Relaxed structures: Cd3HgTe4

In Cd3HgTe4, every Te atom was replaced by S or Se. Each began in the structure of Cd3HgTe4, and the atoms and the lattice relaxed within its symmetry.

Cd3HgS4 (P3m1), relaxed in PBEsol (VASP):
{"group": "P3m1", "cell": {"a": 4.14, "c": 26.943}, "sites": [["Cd", "1b", "1/3", "2/3", 0.249], ["Cd", "1b", "1/3", "2/3", 0.7509], ["Cd", "1b", "1/3", "2/3", 0], ["Cd", "1c", "2/3", "1/3", 0.1245], ["Cd", "1c", "2/3", "1/3", 0.3733], ["Cd", "1c", "2/3", "1/3", 0.8755], ["Hg", "1b", "1/3", "2/3", 0.4992], ["Hg", "1c", "2/3", "1/3", 0.6259], ["S", "1b", "1/3", "2/3", 0.094], ["S", "1b", "1/3", "2/3", 0.3429], ["S", "1b", "1/3", "2/3", 0.5939], ["S", "1b", "1/3", "2/3", 0.845], ["S", "1c", "2/3", "1/3", 0.2185], ["S", "1c", "2/3", "1/3", 0.4674], ["S", "1c", "2/3", "1/3", 0.7206], ["S", "1c", "2/3", "1/3", 0.9695]]}

Cd3HgSe4 (P3m1), relaxed in PBEsol (VASP):
{"group": "P3m1", "cell": {"a": 4.318, "c": 28.202}, "sites": [["Cd", "1b", "1/3", "2/3", 0.0002], ["Cd", "1b", "1/3", "2/3", 0.249], ["Cd", "1b", "1/3", "2/3", 0.7512], ["Cd", "1c", "2/3", "1/3", 0.1246], ["Cd", "1c", "2/3", "1/3", 0.3734], ["Cd", "1c", "2/3", "1/3", 0.8757], ["Hg", "1b", "1/3", "2/3", 0.4993], ["Hg", "1c", "2/3", "1/3", 0.626], ["Se", "1b", "1/3", "2/3", 0.0939], ["Se", "1b", "1/3", "2/3", 0.3429], ["Se", "1b", "1/3", "2/3", 0.5936], ["Se", "1b", "1/3", "2/3", 0.8449], ["Se", "1c", "2/3", "1/3", 0.2184], ["Se", "1c", "2/3", "1/3", 0.4674], ["Se", "1c", "2/3", "1/3", 0.7203], ["Se", "1c", "2/3", "1/3", 0.9694]]}
